Relaxed structures: HfGeO4

The amount of F in strained HfGeO4 was varied, by putting it in place of one O atom (next to 1 Ge and 2 Hf) in cells of 24, 12 and 6 atoms. In each cell the atoms and the lattice normal to the strained plane relaxed.

HfGeO4 (Cmmm), under -0.8% of biaxial strain in the (010) plane (on the ordered crystal's own axes), relaxed in PBEsol (VASP):
{"group": "Cmmm", "cell": {"a": 6.447, "b": 6.638, "c": 3.019}, "sites": [["Ge", "2c", 0, 0.5, 0.5], ["Hf", "2a", 0, 0, 0], ["O", "4h", 0.2098, 0, 0.5], ["O", "4i", 0, 0.3147, 0]]}

F substituting for O (next to 1 Ge and 2 Hf) in HfGeO4 (Cmmm), under -0.8% of biaxial strain in the (010) plane (on the ordered crystal's own axes), 6.25% F, relaxed in PBEsol (VASP):
{"group": "Imm2", "cell": {"a": 6.63, "b": 12.076, "c": 6.447}, "sites": [["F", "2b", 0, 0.5, 0.2085], ["Ge", "2a", 0, 0, 0.4997], ["Ge", "2b", 0, 0.5, 0.523], ["Ge", "4d", 0, 0.2493, 0.4972], ["Hf", "4d", 0, 0.1223, 0.9993], ["Hf", "4d", 0, 0.368, 0.9937], ["O", "2a", 0, 0, 0.2128], ["O", "2a", 0, 0, 0.786], ["O", "2b", 0, 0.5, 0.8019], ["O", "4d", 0, 0.2485, 0.2102], ["O", "4d", 0, 0.2491, 0.7868], ["O", "8e", 0.1838, 0.3787, 0.497], ["O", "8e", 0.1878, 0.125, 0.5014]]}

F substituting for O (next to 1 Ge and 2 Hf) in HfGeO4 (Cmmm), under -0.8% of biaxial strain in the (010) plane (on the ordered crystal's own axes), 12.5% F, relaxed in PBEsol (VASP):
12
Lattice="-3.0575 3.3641 -3.4861 -2.9804 -3.3641 3.4166 -2.9804 3.0833 3.1463" pbc="T T T"
O -1.797 1.251 -0.269
Ge -4.692 3.386 -0.258
F -4.251 1.185 -0.212
Hf -6.082 0.324 -0.004
O -6.132 2.746 0.925
O -3.148 -0.158 1.993
O -5.845 0.483 2.1
Hf -5.937 2.607 3.034
Ge -4.557 -0.2 3.285
O -7.752 1.836 3.31
O -4.208 1.796 3.514
O -5.878 -0.061 4.568

F substituting for O (next to 1 Ge and 2 Hf) in HfGeO4 (Cmmm), under -0.8% of biaxial strain in the (010) plane (on the ordered crystal's own axes), 25% F, relaxed in PBEsol (VASP):
6
Lattice="3.0189 0 0 0 -3.2023 3.2967 0 -3.2452 -3.3377" pbc="T T T"
O 0.014 -3.062 -1.283
F 1.523 -5.124 -0.432
Ge 1.523 -3.149 0.011
Hf 0.014 -0.079 0.032
O 1.523 -1.354 0.254
O 0.014 -3.48 1.225
